Relaxed structures from a DFT study of interstitial Mo in Ge (Fd-3m)

They can include metastable forms and reference structures, such as a clean host or a free molecule. Learned potentials proposed many of the starting structures, and made any amorphous part.

A periodic cell (Ge54Mo, charge -1, net moment 1 μB), relaxed in r2SCAN with forces of up to 0.15 eV/Å left:
55
Lattice="8.5147 -8.5147 0 8.5147 0 8.5147 0 -8.5147 8.5147" pbc="T T T"
Ge 7.833 -6.314 2.129
Ge 4.958 -3.514 2.145
Ge 2.13 -0.627 2.125
Ge 9.155 -10.542 3.486
Ge 6.353 -7.714 3.511
Ge 3.534 -4.92 3.577
Ge 7.751 -9.134 4.915
Ge 2.054 -3.448 4.858
Ge 4.957 -6.336 4.984
Ge 10.638 -6.326 4.959
Ge 7.823 -3.564 5.016
Ge 4.99 -0.764 5.097
Ge 6.28 -10.513 6.327
Ge 9.152 -7.7 6.348
Ge 9.165 -13.302 6.386
Ge 11.93 -10.577 6.378
Ge 3.52 -7.681 6.461
Ge 6.304 -4.908 6.469
Ge 7.658 -11.904 7.737
Ge 4.93 -9.135 7.829
Ge 10.529 -9.077 7.788
Ge 7.764 -6.33 7.832
Ge 13.473 -6.347 7.849
Ge 10.636 -3.51 7.824
Mo 10.608 -11.98 7.879
Ge 7.818 -0.69 7.898
Ge 2.388 -6.156 8.044
Ge 4.784 -3.763 8.057
Ge 9.288 -16.19 9.211
Ge 6.397 -13.413 9.236
Ge 14.81 -10.665 9.224
Ge 9.094 -10.525 9.208
Ge 3.542 -10.594 9.253
Ge 6.514 -7.899 9.273
Ge 12.036 -7.784 9.251
Ge 9.21 -4.931 9.254
Ge 12.473 -13.863 9.737
Ge 10.859 -12.221 10.463
Ge 7.76 -3.518 10.638
Ge 13.461 -9.206 10.661
Ge 10.641 -6.345 10.664
Ge 7.843 -9.244 10.779
Ge 5.347 -6.724 11.037
Ge 9.289 -13.392 12.014
Ge 12.01 -10.66 12.014
Ge 6.381 -10.673 12.146
Ge 9.277 -7.774 12.137
Ge 12.068 -16.402 12.221
Ge 15.024 -13.452 12.228
Ge 13.445 -12.025 13.465
Ge 10.684 -9.207 13.53
Ge 7.888 -6.392 13.619
Ge 12.062 -13.45 14.929
Ge 9.208 -10.599 14.939
Ge 14.912 -16.311 14.999

A periodic cell (Ge128Mo, charge +2), relaxed in r2SCAN:
129
Lattice="11.353 -11.353 0 11.353 0 11.353 0 -11.353 11.353" pbc="T T T"
Ge 10.631 -9.217 2.139
Ge 7.811 -6.399 2.139
Ge 4.96 -3.525 2.162
Ge 2.148 -0.716 2.158
Ge 12.061 -13.481 3.563
Ge 9.222 -10.643 3.556
Ge 6.387 -7.808 3.556
Ge 3.549 -4.968 3.563
Ge 10.642 -12.061 4.975
Ge 7.805 -9.225 4.973
Ge 13.466 -9.223 4.959
Ge 4.969 -6.388 4.975
Ge 10.648 -6.38 4.981
Ge 7.806 -3.563 4.959
Ge 2.127 -3.549 4.977
Ge 4.941 -0.731 4.986
Ge 12.073 -16.309 6.415
Ge 9.221 -13.482 6.391
Ge 14.887 -13.495 6.414
Ge 6.385 -10.645 6.391
Ge 12.063 -10.641 6.391
Ge 3.548 -7.809 6.391
Ge 9.225 -7.805 6.391
Ge 6.389 -4.967 6.391
Ge 10.641 -14.893 7.81
Ge 7.806 -12.061 7.804
Ge 13.473 -12.061 7.81
Ge 4.97 -9.224 7.804
Ge 10.641 -9.225 7.804
Ge 16.253 -9.155 7.834
Ge 2.138 -6.389 7.81
Ge 7.805 -6.388 7.804
Ge 13.479 -6.385 7.815
Ge 4.969 -3.557 7.81
Ge 10.646 -3.55 7.816
Ge 7.866 -0.781 7.826
Ge 12.065 -19.15 9.236
Ge 9.234 -16.32 9.235
Ge 14.907 -16.327 9.237
Ge 6.389 -13.479 9.225
Ge 12.056 -13.476 9.237
Ge 17.728 -13.484 9.235
Ge 14.9 -10.652 9.234
Ge 3.551 -10.641 9.226
Ge 9.224 -10.644 9.225
Ge 6.386 -7.805 9.226
Ge 12.059 -7.808 9.226
Ge 9.22 -4.97 9.225
Ge 10.652 -17.732 10.643
Ge 7.805 -14.896 10.639
Ge 13.482 -14.901 10.632
Ge 4.97 -12.06 10.641
Ge 10.637 -12.058 10.648
Ge 16.313 -12.07 10.643
Ge 2.136 -9.225 10.64
Ge 7.806 -9.224 10.637
Ge 13.476 -9.226 10.639
Ge 19.156 -9.219 10.593
Ge 4.973 -6.392 10.648
Ge 10.639 -6.388 10.642
Ge 7.804 -3.554 10.639
Ge 13.479 -3.546 10.672
Ge 16.256 -6.321 10.798
Ge 10.7 -0.766 10.794
Ge 9.222 -19.161 12.029
Ge 17.742 -10.639 12.027
Ge 12.097 -21.965 12.111
Ge 14.899 -19.158 12.064
Ge 6.417 -16.283 12.113
Ge 12.07 -16.313 12.061
Ge 17.737 -16.318 12.064
Ge 3.557 -13.472 12.067
Ge 9.225 -13.486 12.063
Ge 14.894 -13.489 12.061
Ge 20.544 -13.518 12.11
Ge 6.389 -10.641 12.059
Ge 12.064 -10.646 12.064
Ge 9.221 -7.808 12.06
Ge 14.864 -7.838 12.11
Ge 12.052 -4.976 12.068
Ge 13.479 -17.739 13.474
Ge 10.645 -14.904 13.474
Ge 16.319 -14.898 13.475
Ge 7.801 -12.066 13.471
Ge 13.485 -12.064 13.475
Ge 19.151 -12.05 13.49
Ge 4.964 -9.229 13.472
Ge 10.648 -9.219 13.472
Ge 16.332 -9.232 13.491
Ge 7.81 -6.383 13.472
Ge 13.462 -6.379 13.511
Ge 10.648 -3.568 13.512
Ge 14.91 -21.981 14.916
Ge 12.054 -19.141 14.902
Ge 17.711 -19.131 14.874
Ge 9.24 -16.328 14.901
Ge 14.891 -16.31 14.889
Ge 20.56 -16.33 14.918
Ge 6.402 -13.469 14.919
Ge 12.073 -13.493 14.889
Ge 17.723 -13.474 14.901
Ge 9.253 -10.671 14.874
Ge 14.909 -10.661 14.902
Ge 12.053 -7.821 14.916
Ge 7.804 -9.226 16.205
Ge 16.307 -17.724 16.301
Ge 13.482 -14.901 16.318
Ge 19.156 -14.886 16.313
Ge 10.659 -12.077 16.3
Ge 16.316 -12.068 16.334
Ge 13.498 -9.226 16.312
Ge 10.666 -6.365 16.336
Ge 17.749 -21.992 17.689
Ge 20.572 -19.17 17.691
Ge 14.883 -19.133 17.706
Ge 12.07 -16.312 17.747
Ge 17.715 -16.303 17.709
Ge 9.252 -13.501 17.705
Ge 14.893 -13.49 17.747
Ge 12.081 -10.669 17.707
Mo 19.158 -20.575 19.197
Ge 19.097 -17.674 19.184
Ge 16.318 -14.899 19.169
Ge 13.485 -12.064 19.169
Ge 10.715 -9.288 19.185
Ge 20.717 -22.139 20.574
Ge 17.597 -19.012 20.583
Ge 14.901 -16.321 20.581
Ge 12.057 -13.476 20.582

A periodic cell (Ge128Mo, charge +1, net moment 1 μB), relaxed in r2SCAN with forces of up to 0.10 eV/Å left:
129
Lattice="11.353 -11.353 0 11.353 0 11.353 0 -11.353 11.353" pbc="T T T"
Ge 10.636 -9.218 2.128
Ge 7.812 -6.398 2.127
Ge 4.962 -3.536 2.149
Ge 2.133 -0.712 2.138
Ge 9.222 -10.641 3.543
Ge 6.392 -7.809 3.545
Ge 12.063 -13.482 3.553
Ge 3.552 -4.971 3.556
Ge 10.643 -12.06 4.965
Ge 7.809 -9.226 4.969
Ge 13.476 -9.221 4.966
Ge 4.974 -6.393 4.97
Ge 10.647 -6.384 4.969
Ge 2.13 -3.552 4.968
Ge 7.809 -3.562 4.962
Ge 4.927 -0.736 4.954
Ge 12.073 -16.309 6.404
Ge 9.223 -13.477 6.382
Ge 14.889 -13.493 6.402
Ge 6.388 -10.646 6.381
Ge 12.06 -10.64 6.382
Ge 3.554 -7.809 6.385
Ge 9.229 -7.805 6.382
Ge 6.39 -4.971 6.385
Ge 10.64 -14.894 7.807
Ge 7.809 -12.06 7.804
Ge 13.477 -12.059 7.806
Ge 4.973 -9.229 7.804
Ge 10.646 -9.223 7.804
Ge 16.302 -9.177 7.835
Ge 2.139 -6.389 7.805
Ge 7.811 -6.39 7.804
Ge 13.481 -6.387 7.803
Ge 4.97 -3.557 7.805
Ge 10.652 -3.553 7.807
Ge 7.834 -0.788 7.816
Ge 12.074 -19.145 9.234
Ge 9.23 -16.328 9.222
Ge 14.909 -16.327 9.222
Ge 6.389 -13.479 9.218
Ge 12.06 -13.476 9.225
Ge 17.726 -13.492 9.234
Ge 3.552 -10.645 9.219
Ge 9.227 -10.641 9.218
Ge 14.911 -10.648 9.222
Ge 6.388 -7.805 9.217
Ge 12.065 -7.804 9.219
Ge 9.227 -4.968 9.218
Ge 10.653 -17.732 10.64
Ge 7.809 -14.9 10.635
Ge 13.486 -14.904 10.631
Ge 4.969 -12.065 10.642
Ge 10.643 -12.06 10.643
Ge 16.313 -12.072 10.641
Ge 2.137 -9.227 10.641
Ge 7.807 -9.226 10.636
Ge 13.482 -9.228 10.636
Ge 19.145 -9.211 10.62
Ge 4.973 -6.391 10.643
Ge 10.645 -6.387 10.641
Ge 7.806 -3.555 10.641
Ge 16.241 -6.305 10.745
Ge 13.476 -3.541 10.654
Ge 10.676 -0.742 10.711
Ge 9.23 -19.155 12.035
Ge 17.736 -10.649 12.035
Ge 12.079 -21.98 12.081
Ge 14.902 -19.157 12.055
Ge 6.407 -16.29 12.092
Ge 12.069 -16.315 12.053
Ge 17.738 -16.321 12.056
Ge 3.551 -13.478 12.064
Ge 9.227 -13.484 12.054
Ge 14.896 -13.488 12.054
Ge 20.561 -13.499 12.081
Ge 6.389 -10.642 12.054
Ge 12.066 -10.646 12.055
Ge 9.223 -7.807 12.053
Ge 14.873 -7.825 12.092
Ge 12.059 -4.97 12.063
Ge 13.48 -17.741 13.473
Ge 10.645 -14.905 13.472
Ge 16.322 -14.9 13.475
Ge 7.804 -12.067 13.473
Ge 13.488 -12.064 13.474
Ge 19.152 -12.056 13.482
Ge 4.966 -9.226 13.471
Ge 10.648 -9.223 13.472
Ge 16.333 -9.231 13.48
Ge 7.807 -6.385 13.472
Ge 13.47 -6.381 13.501
Ge 10.647 -3.552 13.49
Ge 14.896 -21.982 14.895
Ge 12.059 -19.15 14.895
Ge 17.718 -19.137 14.877
Ge 9.232 -16.325 14.89
Ge 14.894 -16.314 14.882
Ge 20.564 -16.315 14.895
Ge 6.399 -13.477 14.907
Ge 12.071 -13.49 14.882
Ge 17.732 -13.478 14.896
Ge 9.251 -10.669 14.876
Ge 14.908 -10.649 14.891
Ge 12.058 -7.818 14.906
Ge 7.807 -9.228 16.221
Ge 16.311 -17.728 16.304
Ge 13.485 -14.902 16.313
Ge 19.157 -14.894 16.32
Ge 10.66 -12.078 16.304
Ge 16.32 -12.065 16.323
Ge 13.496 -9.227 16.315
Ge 10.67 -6.346 16.307
Ge 17.741 -22.041 17.678
Ge 20.623 -19.161 17.677
Ge 14.902 -19.143 17.721
Ge 12.069 -16.317 17.732
Ge 17.725 -16.319 17.721
Ge 9.25 -13.501 17.711
Ge 14.901 -13.487 17.732
Ge 12.083 -10.668 17.712
Mo 19.149 -20.569 19.149
Ge 19.112 -17.72 19.186
Ge 16.325 -14.897 19.157
Ge 13.491 -12.069 19.16
Ge 10.722 -9.253 19.168
Ge 20.664 -22.083 20.571
Ge 14.884 -16.3 20.565
Ge 12.064 -13.48 20.574
Ge 17.632 -19.05 20.662

A periodic cell (Ge128Mo), relaxed in r2SCAN with forces of up to 0.14 eV/Å left:
129
Lattice="11.353 -11.353 0 11.353 0 11.353 0 -11.353 11.353" pbc="T T T"
Ge 10.643 -9.217 2.126
Ge 7.812 -6.385 2.129
Ge 4.971 -3.539 2.137
Ge 2.14 -0.706 2.139
Ge 12.064 -13.478 3.549
Ge 9.224 -10.638 3.542
Ge 6.39 -7.803 3.546
Ge 3.55 -4.964 3.55
Ge 4.94 -0.738 4.947
Ge 10.645 -12.057 4.964
Ge 7.808 -9.222 4.967
Ge 13.478 -9.215 4.964
Ge 4.971 -6.384 4.967
Ge 10.649 -6.38 4.966
Ge 7.813 -3.55 4.967
Ge 2.129 -3.547 4.97
Ge 12.07 -16.311 6.402
Ge 9.224 -13.479 6.38
Ge 14.893 -13.488 6.401
Ge 6.384 -10.641 6.381
Ge 12.063 -10.636 6.385
Ge 3.547 -7.805 6.383
Ge 9.228 -7.799 6.382
Ge 6.391 -4.964 6.386
Ge 10.639 -14.895 7.808
Ge 7.804 -12.061 7.801
Ge 13.479 -12.056 7.808
Ge 4.968 -9.223 7.804
Ge 10.647 -9.217 7.805
Ge 16.279 -9.199 7.802
Ge 2.133 -6.39 7.809
Ge 7.813 -6.381 7.805
Ge 13.485 -6.379 7.798
Ge 4.974 -3.549 7.809
Ge 10.647 -3.541 7.799
Ge 7.831 -0.742 7.809
Ge 12.054 -19.152 9.224
Ge 9.228 -16.324 9.224
Ge 14.904 -16.319 9.223
Ge 6.385 -13.482 9.217
Ge 12.061 -13.477 9.223
Ge 17.737 -13.472 9.224
Ge 3.544 -10.642 9.219
Ge 9.225 -10.64 9.217
Ge 14.906 -10.643 9.224
Ge 6.387 -7.799 9.218
Ge 12.07 -7.798 9.22
Ge 9.229 -4.957 9.221
Ge 10.646 -17.735 10.641
Ge 7.809 -14.9 10.636
Ge 13.483 -14.899 10.636
Ge 4.967 -12.062 10.639
Ge 10.642 -12.06 10.638
Ge 16.32 -12.06 10.638
Ge 2.126 -9.22 10.636
Ge 7.808 -9.22 10.636
Ge 13.484 -9.225 10.639
Ge 4.969 -6.384 10.64
Ge 10.647 -6.381 10.64
Ge 13.486 -3.55 10.646
Ge 7.804 -3.543 10.639
Ge 19.166 -9.228 10.669
Ge 16.291 -6.356 10.689
Ge 10.681 -0.746 10.691
Ge 14.901 -13.478 12.05
Ge 12.078 -21.986 12.076
Ge 14.898 -19.155 12.051
Ge 9.231 -19.147 12.054
Ge 6.397 -16.304 12.074
Ge 12.064 -16.316 12.053
Ge 17.737 -16.313 12.052
Ge 3.55 -13.478 12.063
Ge 9.227 -13.482 12.053
Ge 20.57 -13.495 12.079
Ge 6.387 -10.639 12.054
Ge 12.065 -10.645 12.052
Ge 17.732 -10.646 12.054
Ge 9.225 -7.801 12.057
Ge 14.887 -7.813 12.078
Ge 12.063 -4.966 12.066
Ge 13.48 -17.738 13.472
Ge 10.645 -14.902 13.474
Ge 16.32 -14.893 13.471
Ge 7.812 -12.061 13.47
Ge 13.487 -12.062 13.472
Ge 19.155 -12.057 13.48
Ge 4.969 -9.215 13.47
Ge 10.643 -9.231 13.47
Ge 16.324 -9.226 13.484
Ge 7.797 -6.384 13.47
Ge 13.475 -6.387 13.494
Ge 10.643 -3.557 13.494
Ge 14.904 -21.977 14.898
Ge 12.06 -19.151 14.896
Ge 17.727 -19.143 14.893
Ge 9.229 -16.319 14.897
Ge 14.894 -16.309 14.883
Ge 20.559 -16.321 14.899
Ge 6.404 -13.478 14.898
Ge 12.068 -13.483 14.886
Ge 17.735 -13.475 14.895
Ge 9.236 -10.655 14.892
Ge 14.904 -10.648 14.897
Ge 12.061 -7.823 14.898
Ge 16.308 -17.725 16.303
Ge 13.481 -14.898 16.315
Ge 19.151 -14.893 16.317
Ge 10.654 -12.07 16.306
Ge 16.318 -12.066 16.319
Ge 7.804 -9.225 16.257
Ge 13.488 -9.232 16.319
Ge 10.673 -6.358 16.3
Ge 17.702 -22.029 17.689
Ge 14.899 -19.14 17.721
Ge 20.612 -19.12 17.69
Ge 12.064 -16.313 17.737
Ge 17.725 -16.317 17.72
Ge 9.238 -13.477 17.724
Ge 14.898 -13.481 17.736
Ge 12.062 -10.654 17.724
Mo 19.161 -20.573 19.124
Ge 16.32 -14.9 19.149
Ge 19.135 -17.696 19.157
Ge 13.481 -12.062 19.152
Ge 10.68 -9.248 19.164
Ge 20.633 -22.049 20.628
Ge 17.689 -19.105 20.618
Ge 14.901 -16.314 20.571
Ge 12.072 -13.487 20.573

A periodic cell (Ge128Mo, charge -1, net moment 1 μB), relaxed in r2SCAN:
129
Lattice="11.353 -11.353 0 11.353 0 11.353 0 -11.353 11.353" pbc="T T T"
Ge 10.644 -9.219 2.13
Ge 7.811 -6.387 2.131
Ge 4.97 -3.547 2.136
Ge 2.133 -0.708 2.137
Ge 9.228 -10.641 3.548
Ge 6.386 -7.799 3.549
Ge 12.064 -13.483 3.552
Ge 3.546 -4.965 3.553
Ge 4.939 -0.742 4.947
Ge 10.647 -12.062 4.97
Ge 7.81 -9.221 4.967
Ge 13.483 -9.217 4.97
Ge 4.968 -6.384 4.973
Ge 10.646 -6.385 4.965
Ge 2.129 -3.55 4.976
Ge 7.812 -3.548 4.97
Ge 12.07 -16.312 6.405
Ge 9.224 -13.482 6.386
Ge 14.892 -13.489 6.401
Ge 6.388 -10.64 6.384
Ge 12.065 -10.639 6.386
Ge 3.546 -7.804 6.388
Ge 9.227 -7.801 6.386
Ge 6.388 -4.963 6.387
Ge 10.646 -14.895 7.813
Ge 7.807 -12.063 7.805
Ge 13.483 -12.058 7.81
Ge 4.97 -9.225 7.806
Ge 10.649 -9.22 7.807
Ge 16.287 -9.223 7.798
Ge 2.136 -6.387 7.815
Ge 7.81 -6.383 7.807
Ge 13.484 -6.383 7.799
Ge 4.973 -3.548 7.811
Ge 10.645 -3.544 7.799
Ge 7.808 -0.734 7.801
Ge 12.058 -19.151 9.228
Ge 9.232 -16.319 9.227
Ge 14.906 -16.317 9.224
Ge 6.386 -13.485 9.221
Ge 12.065 -13.475 9.223
Ge 17.736 -13.472 9.226
Ge 3.544 -10.643 9.222
Ge 9.226 -10.64 9.221
Ge 14.906 -10.646 9.227
Ge 6.387 -7.801 9.223
Ge 12.067 -7.799 9.224
Ge 9.227 -4.959 9.222
Ge 10.651 -17.731 10.645
Ge 7.812 -14.901 10.641
Ge 13.489 -14.895 10.639
Ge 4.97 -12.062 10.642
Ge 10.645 -12.063 10.64
Ge 16.323 -12.061 10.644
Ge 2.132 -9.218 10.642
Ge 7.809 -9.222 10.643
Ge 13.483 -9.229 10.641
Ge 4.969 -6.384 10.644
Ge 10.645 -6.383 10.644
Ge 7.803 -3.546 10.64
Ge 13.485 -3.55 10.647
Ge 19.167 -9.217 10.667
Ge 16.293 -6.365 10.684
Ge 10.671 -0.743 10.684
Ge 12.075 -21.986 12.072
Ge 14.905 -19.157 12.059
Ge 9.234 -19.146 12.055
Ge 6.396 -16.308 12.071
Ge 12.069 -16.312 12.056
Ge 17.741 -16.318 12.057
Ge 3.549 -13.478 12.064
Ge 9.225 -13.479 12.057
Ge 14.905 -13.475 12.058
Ge 20.567 -13.496 12.078
Ge 6.387 -10.641 12.062
Ge 12.061 -10.643 12.055
Ge 17.738 -10.641 12.051
Ge 9.224 -7.801 12.064
Ge 14.885 -7.815 12.076
Ge 12.063 -4.967 12.067
Ge 13.483 -17.739 13.477
Ge 10.646 -14.901 13.476
Ge 16.329 -14.893 13.475
Ge 7.813 -12.062 13.479
Ge 13.489 -12.057 13.476
Ge 19.159 -12.055 13.482
Ge 4.972 -9.218 13.482
Ge 10.643 -9.232 13.478
Ge 16.328 -9.225 13.483
Ge 7.798 -6.387 13.481
Ge 13.478 -6.389 13.495
Ge 10.644 -3.555 13.494
Ge 14.9 -21.983 14.898
Ge 12.064 -19.155 14.899
Ge 17.729 -19.147 14.906
Ge 9.226 -16.316 14.899
Ge 14.9 -16.309 14.886
Ge 20.562 -16.318 14.9
Ge 6.398 -13.483 14.895
Ge 12.07 -13.482 14.887
Ge 17.742 -13.475 14.899
Ge 9.235 -10.654 14.902
Ge 14.907 -10.641 14.899
Ge 12.062 -7.82 14.899
Ge 16.312 -17.726 16.312
Ge 13.485 -14.9 16.318
Ge 19.153 -14.898 16.322
Ge 10.656 -12.072 16.312
Ge 16.324 -12.062 16.319
Ge 7.806 -9.228 16.279
Ge 13.487 -9.231 16.323
Ge 10.674 -6.357 16.302
Ge 17.694 -22.032 17.689
Ge 14.907 -19.145 17.729
Ge 20.616 -19.115 17.69
Ge 12.062 -16.317 17.735
Ge 17.735 -16.324 17.73
Ge 9.231 -13.47 17.73
Ge 14.904 -13.479 17.736
Ge 12.057 -10.649 17.731
Mo 19.167 -20.564 19.154
Ge 19.155 -17.7 19.165
Ge 16.323 -14.904 19.15
Ge 13.482 -12.064 19.151
Ge 10.679 -9.23 19.162
Ge 20.63 -22.043 20.625
Ge 17.69 -19.102 20.617
Ge 14.899 -16.315 20.571
Ge 12.07 -13.487 20.572

A periodic cell (Ge54Mo), relaxed in r2SCAN with forces of up to 0.11 eV/Å left:
55
Lattice="8.5147 -8.5147 0 8.5147 0 8.5147 0 -8.5147 8.5147" pbc="T T T"
Ge 7.798 -6.377 2.141
Ge 4.986 -3.552 2.076
Ge 2.124 -0.705 2.157
Ge 3.6 -5.017 3.484
Ge 9.226 -10.6 3.628
Ge 6.406 -7.841 3.55
Ge 4.968 -6.444 4.94
Ge 2.13 -3.66 4.878
Ge 7.879 -3.53 4.93
Ge 5.061 -0.723 4.892
Ge 7.85 -9.17 5.075
Ge 10.594 -6.433 5.069
Ge 3.87 -2.479 6.117
Ge 6.442 -4.998 6.276
Ge 9.227 -13.451 6.439
Ge 6.402 -10.621 6.43
Ge 3.54 -7.797 6.416
Ge 9.426 -8.003 6.613
Ge 11.016 -9.604 7.435
Ge 4.969 -9.201 7.829
Ge 2.125 -6.378 7.83
Ge 5.104 -3.687 7.817
Ge 10.621 -3.552 7.837
Ge 7.793 -0.708 7.833
Ge 7.85 -11.993 7.856
Ge 13.406 -6.442 7.867
Ge 7.679 -6.244 7.91
Ge 9.423 -10.487 9.079
Ge 11.885 -8.023 9.069
Ge 6.398 -13.497 9.196
Ge 3.535 -10.627 9.238
Ge 9.22 -16.316 9.257
Ge 12.039 -13.445 9.252
Ge 14.852 -10.613 9.255
Ge 6.229 -7.679 9.302
Mo 9.145 -7.688 9.269
Ge 9.092 -4.796 9.326
Ge 10.629 -11.986 10.631
Ge 13.394 -9.203 10.634
Ge 7.75 -9.098 10.692
Ge 10.517 -6.292 10.72
Ge 4.873 -6.312 10.761
Ge 7.714 -3.442 10.77
Ge 6.452 -10.668 11.995
Ge 12.024 -16.324 12.139
Ge 9.266 -13.501 12.065
Ge 12.053 -10.636 12.104
Ge 14.848 -13.435 12.163
Ge 9.17 -7.741 12.22
Ge 10.637 -9.212 13.506
Ge 13.436 -12.029 13.574
Ge 7.74 -6.336 13.585
Ge 9.225 -10.629 14.937
Ge 14.861 -16.33 14.96
Ge 12.038 -13.505 14.956

A periodic cell (Ge128Mo), relaxed in r2SCAN with forces of up to 0.11 eV/Å left:
129
Lattice="11.353 -11.353 0 11.353 0 11.353 0 -11.353 11.353" pbc="T T T"
Ge 10.638 -9.219 2.127
Ge 7.803 -6.382 2.121
Ge 4.967 -3.547 2.119
Ge 2.127 -0.707 2.121
Ge 12.061 -13.484 3.545
Ge 6.385 -7.809 3.539
Ge 3.543 -4.968 3.542
Ge 9.216 -10.637 3.551
Ge 4.956 -6.4 4.947
Ge 7.82 -3.534 4.948
Ge 10.633 -12.07 4.951
Ge 7.793 -9.226 4.967
Ge 13.485 -9.216 4.955
Ge 10.65 -6.37 4.967
Ge 2.126 -3.553 4.96
Ge 4.968 -0.709 4.96
Ge 9.253 -7.832 6.348
Ge 6.364 -4.943 6.337
Ge 12.06 -16.322 6.387
Ge 9.22 -13.483 6.383
Ge 14.911 -13.495 6.383
Ge 12.106 -10.693 6.354
Ge 6.378 -10.641 6.384
Ge 3.543 -7.809 6.386
Ge 10.696 -9.276 7.742
Ge 10.641 -14.899 7.799
Ge 7.801 -12.054 7.788
Ge 13.5 -12.082 7.809
Ge 4.971 -9.22 7.798
Ge 16.317 -9.222 7.8
Ge 2.127 -6.388 7.802
Ge 13.477 -6.379 7.79
Ge 7.754 -6.338 7.764
Ge 4.972 -3.555 7.811
Ge 10.635 -3.552 7.804
Ge 7.801 -0.709 7.802
Ge 12.057 -19.156 9.227
Ge 9.223 -16.32 9.221
Ge 14.892 -16.317 9.229
Ge 6.389 -13.477 9.215
Ge 12.06 -13.483 9.226
Ge 17.733 -13.475 9.23
Ge 9.228 -10.671 9.224
Ge 3.546 -10.635 9.22
Ge 14.901 -10.642 9.226
Ge 6.336 -7.782 9.243
Mo 9.203 -7.782 9.249
Ge 12.095 -7.819 9.216
Ge 9.194 -4.92 9.247
Ge 10.642 -17.734 10.642
Ge 7.806 -14.896 10.632
Ge 13.477 -14.897 10.64
Ge 4.959 -12.067 10.626
Ge 10.655 -12.052 10.641
Ge 16.315 -12.058 10.64
Ge 2.129 -9.218 10.64
Ge 13.474 -9.235 10.643
Ge 19.153 -9.225 10.641
Ge 16.317 -6.385 10.632
Ge 13.486 -3.538 10.625
Ge 10.636 -0.706 10.641
Ge 7.763 -9.259 10.683
Ge 4.959 -6.364 10.656
Ge 10.679 -6.347 10.684
Ge 7.782 -3.537 10.659
Ge 12.059 -21.991 12.064
Ge 9.221 -19.156 12.061
Ge 14.895 -19.148 12.067
Ge 6.385 -16.318 12.055
Ge 12.064 -16.317 12.066
Ge 17.727 -16.308 12.077
Ge 3.546 -13.479 12.058
Ge 9.231 -13.48 12.053
Ge 14.896 -13.479 12.063
Ge 20.567 -13.475 12.068
Ge 6.359 -10.668 12.086
Ge 12.065 -10.646 12.07
Ge 17.734 -10.646 12.066
Ge 9.214 -7.799 12.108
Ge 14.899 -7.809 12.053
Ge 12.089 -4.939 12.084
Ge 13.476 -17.734 13.483
Ge 10.647 -14.896 13.474
Ge 16.311 -14.892 13.486
Ge 7.819 -12.066 13.477
Ge 13.481 -12.063 13.481
Ge 19.153 -12.056 13.483
Ge 4.961 -9.21 13.482
Ge 10.648 -9.227 13.473
Ge 16.316 -9.226 13.472
Ge 7.792 -6.372 13.481
Ge 13.485 -6.399 13.478
Ge 10.63 -3.542 13.48
Ge 14.902 -21.994 14.899
Ge 12.056 -19.151 14.904
Ge 17.735 -19.149 14.904
Ge 9.229 -16.318 14.894
Ge 14.893 -16.314 14.907
Ge 20.569 -16.316 14.904
Ge 6.386 -13.476 14.894
Ge 12.058 -13.477 14.904
Ge 17.733 -13.475 14.906
Ge 9.226 -10.639 14.899
Ge 14.896 -10.639 14.901
Ge 12.057 -7.807 14.901
Ge 16.315 -17.733 16.317
Ge 13.478 -14.892 16.32
Ge 19.152 -14.897 16.316
Ge 10.641 -12.057 16.317
Ge 16.312 -12.057 16.318
Ge 7.802 -9.222 16.311
Ge 13.477 -9.222 16.315
Ge 10.64 -6.383 16.312
Ge 17.737 -21.994 17.737
Ge 14.901 -19.153 17.738
Ge 20.574 -19.156 17.736
Ge 12.06 -16.309 17.742
Ge 17.734 -16.316 17.738
Ge 9.227 -13.476 17.742
Ge 14.897 -13.476 17.744
Ge 12.06 -10.64 17.74
Ge 19.155 -17.736 19.149
Ge 16.32 -14.898 19.15
Ge 13.476 -12.057 19.155
Ge 10.639 -9.222 19.152
Ge 20.571 -21.993 20.578
Ge 17.74 -19.158 20.575
Ge 14.899 -16.319 20.569
Ge 12.053 -13.478 20.574

A periodic cell (Ge54Mo, charge -1, net moment 1 μB), relaxed in r2SCAN:
55
Lattice="8.5147 -8.5147 0 8.5147 0 8.5147 0 -8.5147 8.5147" pbc="T T T"
Ge 4.969 -3.536 2.117
Ge 7.886 -6.375 2.218
Ge 2.178 -0.715 2.159
Ge 9.243 -10.649 3.567
Ge 6.422 -7.825 3.581
Ge 3.577 -4.977 3.556
Ge 7.744 -3.487 4.898
Ge 7.836 -9.238 5.002
Ge 4.992 -6.395 4.976
Ge 10.789 -6.347 4.973
Ge 2.155 -3.556 4.971
Ge 4.993 -0.686 4.979
Ge 9.249 -13.499 6.397
Ge 6.381 -10.674 6.401
Ge 12.095 -10.643 6.391
Ge 3.567 -7.828 6.391
Ge 9.293 -7.758 6.353
Ge 6.426 -4.955 6.374
Ge 10.745 -3.529 7.743
Ge 7.814 -12.077 7.791
Ge 4.994 -9.224 7.815
Ge 10.674 -9.202 7.781
Ge 2.157 -6.411 7.8
Ge 7.876 -6.348 7.78
Ge 5.003 -3.558 7.795
Ge 7.815 -0.731 7.918
Ge 13.65 -6.541 7.986
Ge 12.105 -13.509 9.2
Ge 3.551 -10.638 9.217
Ge 9.212 -10.61 9.165
Ge 6.433 -7.769 9.187
Ge 9.313 -4.928 9.19
Ge 9.278 -16.312 9.282
Ge 6.464 -13.47 9.31
Ge 14.907 -10.697 9.292
Ge 12.079 -7.887 9.314
Ge 10.656 -12.044 10.514
Ge 7.814 -9.205 10.596
Ge 5.01 -6.387 10.626
Ge 10.666 -6.39 10.636
Ge 13.499 -9.303 10.733
Ge 7.848 -3.593 10.661
Ge 6.354 -10.586 12.019
Ge 9.236 -7.812 12.047
Ge 12.119 -16.309 12.072
Ge 14.926 -13.507 12.095
Ge 9.284 -13.373 12.077
Ge 12.033 -10.737 12.066
Ge 10.621 -9.211 13.496
Ge 7.832 -6.417 13.497
Ge 13.507 -12.23 13.616
Mo 10.795 -12.1 13.721
Ge 14.976 -16.374 14.939
Ge 9.084 -10.564 14.895
Ge 12.233 -13.736 15.134
